Magnetic moments of Gd5Ga2P (Amm2)

The starting structure is that of Er5Ga2As (Amm2), with Er replaced by Gd, and As replaced by P.

VASP relaxed the atoms and the lattice in PBE+U, with PBE PAW potentials (P, Ga_d, Gd), a 520 eV cutoff, Gaussian smearing of 0.1 eV, U = 6 eV on Gd f and 4×4×4 k-points along the computed cell's own vectors. The spins are collinear and spin–orbit coupling is left out, so no moment has an orbital part. An atom's moment is the part within a sphere round it, so the atoms' moments needn't add up to the cell's. In a test, a search of spin orders like the one below ended with antiparallel spins for three in four known antiferromagnets, and with parallel ones for seven in eight ferromagnets.

Computing times, on virtual CPUs of a shared Intel Xeon server
Method | k-points | Work | Runs | Total CPU time
PBE+U (VASP) | 4×4×4 | 1 cell of 16 atoms, relaxed | 5 | 47 h
A total includes any relaxation, mostly from another method's geometry, and further runs for band edges, spin states, other properties or references, whose cells and meshes can differ.

The PBE+U formation energy is against the pure elements, each relaxed by the same method, and has no fitted corrections. In a test on known compounds, such values lay typically 0.05 eV per atom from measured enthalpies, and over 0.18 in one case of ten. It doesn't show whether the crystal is stable against other compounds.

Property | Method and value
Net spin moment of the 16-atom cell | PBE+U gives 76.09 μB
Formation energy | PBE+U gives −0.655 eV/atom
Volume | PBE+U gives 26.08 Å³ per atom

In PBE+U the state given has parallel spins, and no gap or one of under 0.1 eV. Its spins started with sizes of 7 μB on Gd. The crystal was first relaxed from a start with parallel spins, and two other patterns of signs were then tried at that geometry. The first state is the one given. The nearest other had antiparallel spins that don't cancel, with a net moment of 60.99 μB for this cell, and lay 5 meV per atom of Gd above it. So small a difference leaves the true order open. The relaxation kept the symmetry of the atoms and their starting spins. Any distortions of under 0.02 Å were then averaged out.

The crystal is orthorhombic (Amm2). Its 16-atom cell in JSON:
{"lattice_angstrom": [[6.4316, 0.0, 0.0], [0.0, 7.5236, 4.311], [0.0, -7.5236, 4.311]], "species": ["P", "P", "Ga", "Ga", "Ga", "Ga", "Gd", "Gd", "Gd", "Gd", "Gd", "Gd", "Gd", "Gd", "Gd", "Gd"], "fractional": [[0.5, 0.9989, 0.6163], [0.5, 0.6163, 0.9989], [0.5, 0.3955, 0.3955], [0.0, 0.0004, 0.3882], [0.0, 0.3882, 0.0004], [0.0, 0.6028, 0.6028], [0.7458, 0.3298, 0.6714], [0.7458, 0.6714, 0.3298], [0.2542, 0.6714, 0.3298], [0.2542, 0.3298, 0.6714], [0.5, 0.9978, 0.2554], [0.5, 0.2554, 0.9978], [0.5, 0.7536, 0.7536], [0.0, 0.9977, 0.7419], [0.0, 0.7419, 0.9977], [0.0, 0.2492, 0.2492]]}

Spin moments in μB, in the same order of atoms:
PBE+U: −0.10 −0.10 −0.01 −0.02 −0.02 0.01 7.04 7.04 7.04 7.04 7.07 7.07 7.07 7.04 7.04 7.03